Monoclinic Os3Pd4 from first principles

This crystal was derived from Fe3Pd4 (C2/m) by replacing Fe by Os.

Method
Structure relaxed by r2SCAN in a DFT program. Relaxed separately: the hybrid HSE06, PBEsol and the machine-learned potential PET-OMat-S.

Computing times, on virtual CPUs of a shared AMD EPYC server
Method | k-points | One run
r2SCAN | 10×10×6 | 1.8 min on 1 CPU
PBEsol | 10×10×6 | 75 s on 1 CPU
r2SCAN (second run) | 10×10×6 | 67 s on 1 CPU
HSE06 | 8×8×5 | 54 s on 6 CPUs
HSE12s | 8×8×5 | 67 s on 6 CPUs
PET-OMat-S | n/a | under 1 s on 1 CPU
PBEsol+DMFT (w2dynamics) | 10×10×6 | not given
One run is the wall time to compute the 7-atom cell from scratch, at fixed geometry with those k-points, plus any analysis of its bands, orbitals and charges, which differs between methods. DMFT's k-points and times are for primitive cells, which can have fewer atoms, and one run covers its bands and all the iterations of its loop.

HSE06 tends to make a metal's bands too wide and its moments too large, so a GGA is often nearer to measurement. The density of states is a broadened average over interpolated bands, and can be 20% or more from the value at the Fermi level itself.

Structure
The crystal is monoclinic (C2/m). Its primitive cell in extended XYZ format, in Å:
7
Lattice="4.3471 -1.9137 -0.0562 4.3471 1.9137 -0.0562 -0.7916 0 6.0919" pbc="T T T"
Os 0 0 0
Os 1.773 0 5.302
Os 6.13 0 0.678
Pd 0.934 0 2.601
Pd 6.968 0 3.378
Pd 3.553 0 1.656
Pd 4.35 0 4.324

Properties
Property | r2SCAN | HSE06 | PBEsol | PET-OMat-S
Formation energy (eV/atom) | 0.211 | 0.222 | 0.178 | 0.178
Volume per atom (Å³) | 14.46 | 14.30 | 14.21 | 14.85
Bulk modulus (GPa) | 262 | n/a | 282 | 230
Density of states at E_F (states/eV per atom) | 0.96 | 0.71 | 0.99 | n/a
Shear modulus (GPa) | 128 | n/a | 139 | 114
Debye temperature from elasticity (K) | 381 | n/a | 397 | 361
Highest phonon at Γ (cm⁻¹) | n/a | n/a | 237 | 222

It has no band gap in r2SCAN, and the states at the Fermi level are mainly Os d and Pd d. It has none in HSE06 or HSE12s either. Dynamical mean-field theory (PBEsol+DMFT in w2dynamics; U = 5.1 eV and J = 0.7 eV on Pd d) describes the paramagnet at 600 K. Such results depend on U and J. The paramagnet is a Fermi liquid. It has a mass enhancement of 1.0 and no large unscreened d moment.

Stability
At 0 K, PBEsol finds no imaginary vibration at the zone centre. In r2SCAN it is unstable against its elements.